Relaxed structures: YGe2NbO6

Films of YGe2NbO6 with (010) faces were cut to different thicknesses. Each has the bulk's composition, and bare surfaces. Indices refer to the conventional cell of the ordered crystal (Amm2). The in-plane lattice was held at the bulk's, and all atoms relaxed.

YGe2NbO6 (Amm2), relaxed in PBEsol:
{"group": "Amm2", "cell": {"a": 7.898, "b": 6.223, "c": 6.036}, "sites": [["Ge", "4c", 0.3031, 0, 0.901], ["Nb", "2a", 0, 0, 0.4975], ["O", "4c", 0.239, 0, 0.6009], ["O", "4d", 0, 0.2299, 0.3149], ["O", "4e", 0.5, 0.1948, 0.8059], ["Y", "2b", 0.5, 0, 0.471]]}

YGe2NbO6 (Amm2), relaxed in r2SCAN:
{"group": "Amm2", "cell": {"a": 7.938, "b": 6.327, "c": 5.977}, "sites": [["Ge", "4c", 0.3076, 0, 0.9012], ["Nb", "2a", 0, 0, 0.4981], ["O", "4c", 0.2402, 0, 0.6036], ["O", "4d", 0, 0.2251, 0.3147], ["O", "4e", 0.5, 0.1912, 0.8071], ["Y", "2b", 0.5, 0, 0.4628]]}

YGe2NbO6 (Amm2), relaxed in r2SCAN+D3(BJ)-ATM:
{"group": "Amm2", "cell": {"a": 7.92, "b": 6.326, "c": 5.921}, "sites": [["Ge", "4c", 0.3076, 0, 0.9036], ["Nb", "2a", 0, 0, 0.4972], ["O", "4c", 0.2402, 0, 0.6036], ["O", "4d", 0, 0.2256, 0.3125], ["O", "4e", 0.5, 0.1905, 0.808], ["Y", "2b", 0.5, 0, 0.4613]]}

The (010) surface of YGe2NbO6 (Amm2), 6.2 Å film, relaxed in HSE06:
20
Lattice="6.1026 0 0 0 7.9145 0 0 0 18.9729" pbc="T T F"
O 4.489 3.957 6.631
O 1.023 0 6.992
Ge 3.739 2.533 7.656
Ge 3.739 5.382 7.656
Y 0.225 3.957 7.92
O 5.477 1.92 7.971
O 5.477 5.994 7.971
Nb 6.056 0 8.335
O 4.045 0 9.139
O 4.092 3.957 9.056
O 0.993 0 9.834
O 1.041 3.957 9.917
Nb 3.004 0 10.638
O 2.426 1.92 11.002
O 2.426 5.994 11.002
Y 3.276 3.957 11.052
Ge 0.688 2.533 11.316
Ge 0.688 5.382 11.316
O 4.075 0 11.981
O 1.438 3.957 12.342

The (010) surface of YGe2NbO6 (Amm2), 6.2 Å film, relaxed in PBEsol:
20
Lattice="6.036 0 0 0 7.8979 0 0 0 18.9729" pbc="T T F"
O 4.334 3.949 6.674
O 1.136 0 7.044
Ge 3.645 2.51 7.761
Ge 3.645 5.388 7.761
O 5.428 1.902 7.933
Y 0.2 3.949 7.878
O 5.428 5.996 7.933
Nb 6.013 0 8.337
O 3.973 0 9.078
O 4.139 3.949 9.142
O 1.121 3.949 9.83
O 0.955 0 9.895
Nb 2.995 0 10.636
O 2.41 1.902 11.04
O 2.41 5.996 11.04
Y 3.218 3.949 11.095
Ge 0.627 2.51 11.211
Ge 0.627 5.388 11.211
O 4.154 0 11.929
O 1.316 3.949 12.299

The (010) surface of YGe2NbO6 (Amm2), 6.2 Å film, relaxed in r2SCAN:
20
Lattice="5.9769 0 0 0 7.9381 0 0 0 18.9729" pbc="T T F"
O 4.352 3.969 6.638
O 1.1 0 7.006
Ge 3.62 2.549 7.69
Ge 3.62 5.389 7.69
O 5.362 1.925 7.937
Y 0.267 3.969 7.873
O 5.362 6.014 7.937
Nb 5.941 0 8.314
O 3.926 0 9.105
O 4.019 3.969 9.079
O 0.937 0 9.868
O 1.031 3.969 9.894
Nb 2.953 0 10.659
O 2.374 1.925 11.036
O 2.374 6.014 11.036
Y 3.255 3.969 11.1
Ge 0.631 2.549 11.282
Ge 0.631 5.389 11.282
O 4.089 0 11.967
O 1.364 3.969 12.335

The (010) surface of YGe2NbO6 (Amm2), 6.2 Å film, relaxed in r2SCAN+D3(BJ)-ATM:
20
Lattice="5.9227 0 0 0 7.9203 0 0 0 18.9729" pbc="T T F"
O 4.291 3.96 6.642
O 1.135 0 7.017
Ge 3.568 2.543 7.703
Ge 3.568 5.377 7.703
O 5.312 1.916 7.92
Y 0.272 3.96 7.864
O 5.312 6.004 7.92
Nb 5.897 0 8.305
O 3.882 0 9.099
O 3.992 3.96 9.087
O 0.921 0 9.874
O 1.031 3.96 9.886
Nb 2.936 0 10.667
O 2.35 1.916 11.053
Y 3.234 3.96 11.109
O 2.35 6.004 11.053
Ge 0.607 2.543 11.27
Ge 0.607 5.377 11.27
O 4.096 0 11.956
O 1.329 3.96 12.331

The (010) surface of YGe2NbO6 (Amm2), 9.3 Å film, relaxed in HSE06:
30
Lattice="6.1026 0 0 0 7.9145 0 0 0 22.0843" pbc="T T F"
O 4.385 3.957 6.634
O 0.982 0 6.906
Ge 3.7 2.531 7.718
Ge 3.7 5.383 7.718
Y 0.168 3.957 7.859
O 5.438 1.891 7.952
O 5.438 6.023 7.952
Nb 6.093 0 8.304
O 4.205 3.957 9.059
O 4.145 0 9.632
O 1.178 0 9.66
O 1.15 3.957 9.795
Nb 3.016 0 11.042
O 2.462 1.942 11.042
Ge 0.663 2.425 11.042
Y 3.294 3.957 11.042
Ge 0.663 5.489 11.042
O 2.462 5.973 11.042
O 1.15 3.957 12.29
O 1.178 0 12.424
O 4.145 0 12.452
O 4.205 3.957 13.025
Nb 6.093 0 13.78
O 5.438 1.891 14.132
O 5.438 6.023 14.132
Y 0.168 3.957 14.225
Ge 3.7 2.531 14.366
Ge 3.7 5.383 14.366
O 0.982 0 15.179
O 4.385 3.957 15.451

The (010) surface of YGe2NbO6 (Amm2), 9.3 Å film, relaxed in PBEsol:
30
Lattice="6.036 0 0 0 7.8979 0 0 0 22.0843" pbc="T T F"
O 4.256 3.949 6.667
O 1.058 0 6.923
Ge 3.618 2.508 7.789
Ge 3.618 5.39 7.789
O 5.392 1.88 7.928
Y 0.154 3.949 7.851
O 5.392 6.018 7.928
Nb 0.011 0 8.306
O 4.209 3.949 9.11
O 4.127 0 9.606
O 1.177 0 9.699
O 1.126 3.949 9.784
Nb 2.995 0 11.042
O 2.443 1.931 11.042
Ge 0.617 2.394 11.042
Y 3.235 3.949 11.042
Ge 0.617 5.504 11.042
O 2.443 5.966 11.042
O 1.126 3.949 12.3
O 1.177 0 12.385
O 4.127 0 12.479
O 4.209 3.949 12.974
Nb 0.011 0 13.779
O 5.392 1.88 14.156
Y 0.154 3.949 14.234
O 5.392 6.018 14.156
Ge 3.618 2.508 14.295
Ge 3.618 5.39 14.295
O 1.058 0 15.162
O 4.256 3.949 15.417

The (010) surface of YGe2NbO6 (Amm2), 9.3 Å film, relaxed in r2SCAN:
30
Lattice="5.9769 0 0 0 7.9381 0 0 0 22.0843" pbc="T T F"
O 4.27 3.969 6.608
O 1.026 0 6.885
Ge 3.592 2.547 7.71
Ge 3.592 5.391 7.71
Y 0.214 3.969 7.808
O 5.328 1.9 7.909
O 5.328 6.038 7.909
Nb 5.975 0 8.277
O 4.119 3.969 9.037
O 4.079 0 9.609
O 1.161 0 9.666
O 1.102 3.969 9.794
Nb 2.951 0 11.042
O 2.402 1.954 11.042
Ge 0.606 2.446 11.042
Y 3.255 3.969 11.042
Ge 0.606 5.493 11.042
O 2.402 5.985 11.042
O 1.102 3.969 12.29
O 1.161 0 12.418
O 4.079 0 12.475
O 4.119 3.969 13.048
Nb 5.975 0 13.807
O 5.328 1.9 14.175
O 5.328 6.038 14.175
Y 0.214 3.969 14.276
Ge 3.592 2.547 14.374
Ge 3.592 5.391 14.374
O 1.026 0 15.199
O 4.27 3.969 15.476

The (010) surface of YGe2NbO6 (Amm2), 9.3 Å film, relaxed in r2SCAN+D3(BJ)-ATM:
30
Lattice="5.9227 0 0 0 7.9203 0 0 0 22.0843" pbc="T T F"
O 4.213 3.96 6.605
O 1.062 0 6.895
Ge 3.542 2.541 7.714
Ge 3.542 5.379 7.714
Y 0.221 3.96 7.8
O 5.277 1.891 7.891
O 5.277 6.029 7.891
Nb 0.007 0 8.268
O 4.086 3.96 9.033
O 4.049 0 9.604
O 1.148 0 9.675
O 1.086 3.96 9.795
Nb 2.927 0 11.042
O 2.38 1.951 11.042
Ge 0.586 2.441 11.042
Y 3.238 3.96 11.042
Ge 0.586 5.479 11.042
O 2.38 5.969 11.042
O 1.086 3.96 12.29
O 1.148 0 12.409
O 4.049 0 12.48
O 4.086 3.96 13.051
Nb 0.007 0 13.816
O 5.277 1.891 14.193
O 5.277 6.029 14.193
Y 0.221 3.96 14.285
Ge 3.542 2.541 14.371
Ge 3.542 5.379 14.371
O 1.062 0 15.189
O 4.213 3.96 15.479

The (010) surface of YGe2NbO6 (Amm2), 12.4 Å film, relaxed in HSE06:
40
Lattice="6.1026 0 0 0 7.9145 0 0 0 25.1957" pbc="T T F"
O 4.435 3.957 6.579
O 1.07 0 7.009
Ge 3.72 2.532 7.642
Ge 3.72 5.383 7.642
O 5.447 1.881 7.929
Y 0.183 3.957 7.869
O 5.447 6.033 7.929
Nb 6.096 0 8.343
O 4.185 3.957 8.996
O 4.131 0 9.6
O 1.106 0 9.77
O 1.125 3.957 9.804
Nb 3.013 0 11.014
Y 3.261 3.957 10.97
O 2.436 1.926 11.075
Ge 0.64 2.427 11.106
Ge 0.64 5.488 11.106
O 2.436 5.989 11.075
O 1.212 3.957 12.281
O 4.109 0 12.417
O 1.058 0 12.779
O 4.263 3.957 12.914
O 5.487 1.926 14.121
Ge 3.692 2.427 14.089
Ge 3.692 5.488 14.089
O 5.487 5.989 14.121
Nb 6.064 0 14.182
Y 0.21 3.957 14.226
O 4.158 0 15.426
O 4.176 3.957 15.391
O 1.08 0 15.596
O 1.134 3.957 16.2
Nb 3.045 0 16.852
O 2.396 1.881 17.267
Y 3.234 3.957 17.327
O 2.396 6.033 17.267
Ge 0.668 2.532 17.554
Ge 0.668 5.383 17.554
O 4.122 0 18.187
O 1.384 3.957 18.617

The (010) surface of YGe2NbO6 (Amm2), 12.4 Å film, relaxed in PBEsol:
40
Lattice="6.036 0 0 0 7.8979 0 0 0 25.1957" pbc="T T F"
O 4.295 3.949 6.63
O 1.157 0 7.083
Ge 3.63 2.51 7.742
Ge 3.63 5.388 7.742
O 5.395 1.865 7.928
Y 0.164 3.949 7.864
O 5.395 6.033 7.928
Nb 0.007 0 8.381
O 4.197 3.949 9.069
O 4.086 0 9.63
O 1.117 3.949 9.787
O 1.085 0 9.853
Y 3.213 3.949 11
Nb 2.987 0 11.085
O 2.425 1.918 11.11
Ge 0.6 2.395 11.098
Ge 0.6 5.503 11.098
O 2.425 5.979 11.11
O 1.188 3.949 12.273
O 4.147 0 12.478
O 1.129 0 12.718
O 4.206 3.949 12.923
Nb 6.005 0 14.111
O 5.443 1.918 14.086
Ge 3.618 2.395 14.098
Ge 3.618 5.503 14.098
O 5.443 5.979 14.086
Y 0.195 3.949 14.195
O 4.103 0 15.342
O 4.135 3.949 15.409
O 1.068 0 15.566
O 1.179 3.949 16.126
Nb 3.025 0 16.815
O 2.377 1.865 17.268
Y 3.182 3.949 17.332
O 2.377 6.033 17.268
Ge 0.612 2.51 17.454
Ge 0.612 5.388 17.454
O 4.175 0 18.113
O 1.277 3.949 18.565

The (010) surface of YGe2NbO6 (Amm2), 12.4 Å film, relaxed in r2SCAN:
40
Lattice="5.9769 0 0 0 7.9381 0 0 0 25.1957" pbc="T T F"
O 4.308 3.969 6.552
O 1.126 0 7.017
Ge 3.604 2.548 7.641
Ge 3.604 5.39 7.641
Y 0.224 3.969 7.798
O 5.329 1.885 7.884
O 5.329 6.053 7.884
Nb 5.972 0 8.327
O 4.11 3.969 8.973
O 4.04 0 9.616
O 1.073 0 9.791
O 1.097 3.969 9.771
Y 3.232 3.969 10.97
Nb 2.946 0 11.068
O 2.384 1.939 11.08
Ge 0.592 2.447 11.072
Ge 0.592 5.492 11.072
O 2.384 5.999 11.08
O 1.166 3.969 12.244
O 4.096 0 12.462
O 1.107 0 12.734
O 4.154 3.969 12.952
Nb 5.934 0 14.128
O 5.373 1.939 14.115
Ge 3.581 2.447 14.124
Ge 3.581 5.492 14.124
O 5.373 5.999 14.115
Y 0.244 3.969 14.226
O 4.062 0 15.405
O 4.085 3.969 15.424
O 1.052 0 15.58
O 1.121 3.969 16.222
Nb 2.984 0 16.868
O 2.341 1.885 17.312
O 2.341 6.053 17.312
Y 3.213 3.969 17.398
Ge 0.616 2.548 17.555
Ge 0.616 5.39 17.555
O 4.115 0 18.178
O 1.32 3.969 18.644

The (010) surface of YGe2NbO6 (Amm2), 12.4 Å film, relaxed in r2SCAN+D3(BJ)-ATM:
40
Lattice="5.9227 0 0 0 7.9203 0 0 0 25.1957" pbc="T T F"
O 4.253 3.96 6.548
O 1.158 0 7.04
Ge 3.554 2.542 7.645
Ge 3.554 5.378 7.645
Y 0.233 3.96 7.788
O 5.278 1.877 7.871
O 5.278 6.044 7.871
Nb 0.002 0 8.329
O 4.075 3.96 8.969
O 4.003 0 9.616
O 1.055 0 9.81
O 1.083 3.96 9.769
Y 3.215 3.96 10.97
Nb 2.921 0 11.078
O 2.364 1.936 11.084
Ge 0.574 2.442 11.069
Ge 0.574 5.478 11.069
O 2.364 5.984 11.084
O 1.149 3.96 12.236
O 4.082 0 12.467
O 1.12 0 12.729
O 4.111 3.96 12.959
Nb 5.883 0 14.117
O 5.325 1.936 14.112
Ge 3.535 2.442 14.127
Ge 3.535 5.478 14.127
O 5.325 5.984 14.112
Y 0.254 3.96 14.226
O 4.017 0 15.386
O 4.044 3.96 15.427
O 1.041 0 15.579
O 1.114 3.96 16.226
Nb 2.963 0 16.867
O 2.317 1.877 17.324
O 2.317 6.044 17.324
Y 3.194 3.96 17.408
Ge 0.593 2.542 17.551
Ge 0.593 5.378 17.551
O 4.119 0 18.156
O 1.292 3.96 18.647
